Relaxed structures: PbSi4C7

A uniaxial stress strained PbSi4C7 along [1-100]. Positive strain is tensile. The atoms and the rest of the lattice relaxed, so that the only stress is the imposed one.

PbSi4C7 (P-6), -1.5% uniaxial strain along [1-100], relaxed in PBE+D3(BJ) (GPAW):
{"group": "Pm", "cell": {"a": 5.29, "b": 6.552, "c": 5.29, "beta": 118.99}, "sites": [["C", "1a", 0.0998, 0, 0.3811], ["C", "1a", 0.2872, 0, 0.9132], ["C", "1a", 0.3389, 0, 0.6719], ["C", "1a", 0.6318, 0, 0.7239], ["C", "1b", 0.3293, 0.5, 0.6625], ["C", "1b", 0.6626, 0.5, 0.3291], ["C", "1b", 0.9959, 0.5, 0.9959], ["Pb", "1a", 0.6701, 0, 0.3363], ["Si", "1a", 0.0037, 0, 0.0059], ["Si", "1b", 0.3245, 0.5, 0.3281], ["Si", "1b", 0.6589, 0.5, 0.9898], ["Si", "1b", 0.9973, 0.5, 0.6624]]}

PbSi4C7 (P-6), -0.75% uniaxial strain along [1-100], relaxed in PBE+D3(BJ) (GPAW):
{"group": "Pm", "cell": {"a": 5.317, "b": 6.549, "c": 5.317, "beta": 119.5}, "sites": [["C", "1a", 0.09, 0, 0.7157], ["C", "1a", 0.2786, 0, 0.3714], ["C", "1a", 0.3306, 0, 0.6638], ["C", "1a", 0.622, 0, 0.9034], ["C", "1b", 0.0022, 0.5, 0.0022], ["C", "1b", 0.3356, 0.5, 0.6687], ["C", "1b", 0.6689, 0.5, 0.3354], ["Pb", "1a", 0.6651, 0, 0.3315], ["Si", "1a", 0.997, 0, 0.9981], ["Si", "1b", 0.0072, 0.5, 0.338], ["Si", "1b", 0.3343, 0.5, 0.9995], ["Si", "1b", 0.6687, 0.5, 0.6724]]}

PbSi4C7 (P-6), +0.75% uniaxial strain along [1-100], relaxed in PBE+D3(BJ) (GPAW):
{"group": "Pm", "cell": {"a": 5.329, "b": 6.54, "c": 5.37, "beta": 119.75}, "sites": [["C", "1a", 0.371, 0, 0.2812], ["C", "1a", 0.6636, 0, 0.3336], ["C", "1a", 0.7157, 0, 0.0941], ["C", "1a", 0.9028, 0, 0.6251], ["C", "1b", 0.0025, 0.5, 0.9999], ["C", "1b", 0.3359, 0.5, 0.6667], ["C", "1b", 0.6693, 0.5, 0.3334], ["Pb", "1a", 0.3313, 0, 0.667], ["Si", "1a", 0.9966, 0, 0.999], ["Si", "1b", 0.3385, 0.5, 0.0039], ["Si", "1b", 0.6729, 0.5, 0.6652], ["Si", "1b", 0.9998, 0.5, 0.3308]]}

PbSi4C7 (P-6), +1.5% uniaxial strain along [1-100], relaxed in PBE+D3(BJ) (GPAW):
{"group": "Pm", "cell": {"a": 5.316, "b": 6.532, "c": 5.397, "beta": 119.5}, "sites": [["C", "1a", 0.3669, 0, 0.2812], ["C", "1a", 0.66, 0, 0.3338], ["C", "1a", 0.7123, 0, 0.0948], ["C", "1a", 0.8984, 0, 0.6248], ["C", "1b", 0.0056, 0.5, 0.9999], ["C", "1b", 0.339, 0.5, 0.6667], ["C", "1b", 0.6723, 0.5, 0.3334], ["Pb", "1a", 0.3288, 0, 0.6673], ["Si", "1a", 0.9928, 0, 0.9981], ["Si", "1b", 0.0039, 0.5, 0.3307], ["Si", "1b", 0.3428, 0.5, 0.004], ["Si", "1b", 0.6772, 0.5, 0.6652]]}

PbSi4C7 (P-6), +1.5% uniaxial strain along [1-100], other dimensions held, relaxed in PBE+D3(BJ) (GPAW):
{"group": "Pm", "cell": {"a": 5.343, "b": 6.544, "c": 5.403, "beta": 119.63}, "sites": [["C", "1a", 0.3806, 0, 0.0949], ["C", "1a", 0.6719, 0, 0.3337], ["C", "1a", 0.7245, 0, 0.6248], ["C", "1a", 0.9117, 0, 0.281], ["C", "1b", 0.3293, 0.5, 0.6667], ["C", "1b", 0.6626, 0.5, 0.3334], ["C", "1b", 0.9959, 0.5, 0.9999], ["Pb", "1a", 0.337, 0, 0.6671], ["Si", "1a", 0.0039, 0, 0.9986], ["Si", "1b", 0.329, 0.5, 0.3307], ["Si", "1b", 0.6634, 0.5, 0.0041], ["Si", "1b", 0.9902, 0.5, 0.6652]]}
